Computed properties of LiHfRhSi (F-43m)

The starting structure is a calculated one from the Open Quantum Materials Database.

Structure relaxed by r2SCAN in the program VASP. Also run on that structure: the hybrid HSE06 (VASP).

Computing times, on virtual CPUs of a shared Intel Xeon server
Method | k-points | One run
r2SCAN (VASP) | 8×8×8 | not given
SCAN (VASP) | 8×8×8 | not given
TM (VASP) | 8×8×8 | not given
B1WC (VASP) | 4×4×4 | not given
HSE06 (VASP) | 4×4×4 | not given
RPA@r2SCAN (VASP) | n/a | not given
PBEsol+DMFT (w2dynamics) | 18×18×18 | 3.9 min on 8 CPUs
One run is the wall time to compute the 4-atom cell from scratch, at fixed geometry with those k-points, plus any analysis of its bands, orbitals and charges, which differs between methods. The RPA's time for a cell covers about twenty starts of its program, on the primitive cell and several k-meshes, which count as one run. DMFT's k-points and times are for primitive cells, which can have fewer atoms, and one run covers its bands and all the iterations of its loop.

A mobility here is the drift mobility that phonons alone allow, with no impurities, defects or alloy disorder; a Hall mobility can be 0.6 to 2 times that. It is from the Boltzmann equation at the r2SCAN geometry, with bands fitted to a separate HSE06 run and spin–orbit coupling added. The phonons and couplings are PBEsol's, as the program for them takes no meta-GGA. The phonons are adjusted to match the speeds of sound and zone-centre vibrations of r2SCAN (VASP), and PBEsol's permittivity is lowered by a rule tuned to measured ones. In tests with r2SCAN the mobility was 0.7 to 1.2 times the highest measured one for the purest crystals (Si, Ge, GaAs and InP). Across 33 crystals this ratio was typically 1.3, as it was with PBEsol, and between 0.8 and 5 in four cases out of five. A change of under about 10% can be numerical. For holes, two kinds of valley lie so close in energy that HSE06's usual error could change the mobility greatly.

Method | Band gap (eV) | Formation energy (eV/atom) | Volume per atom (Å³) | Hole mobility at 300 K (mean over directions), in cm²/(V s)
r2SCAN | 1.91 | −0.834 | 14.29 | 62.0
HSE06 | 2.21 | n/a | n/a | n/a

In r2SCAN the gap is indirect; the conduction edge is mainly Rh d. Dynamical mean-field theory (PBEsol+DMFT in w2dynamics; U = 4.5 eV and J = 0.67 eV on Rh d) describes the paramagnet at 600 K. Such results depend on U and J, and a gap is typically 0.6 eV off. The paramagnet is an insulator, whose states are 23% Rh d just below the gap and 27% just above. It has a gap of about 1.6 eV and no large unscreened d moment.

At 0 K, r2SCAN finds no imaginary vibration at the zone centre. The RPA's numerical error is about 5 meV per atom in a crystal with a clear gap and 15 in one without, or at times three times that, so it doesn't resolve smaller differences. In RPA@r2SCAN (VASP), at the r2SCAN geometry, this crystal's formation energy from the elements is −0.755 eV/atom.

The crystal is cubic (F-43m). Its primitive cell in POSCAR format:
LiHfRhSi
1.0
0 3.0577 3.0577
3.0577 0 3.0577
3.0577 3.0577 0
Li Si Rh Hf
1 1 1 1
Direct
0 0 0
0.25 0.25 0.25
0.5 0.5 0.5
0.75 0.75 0.75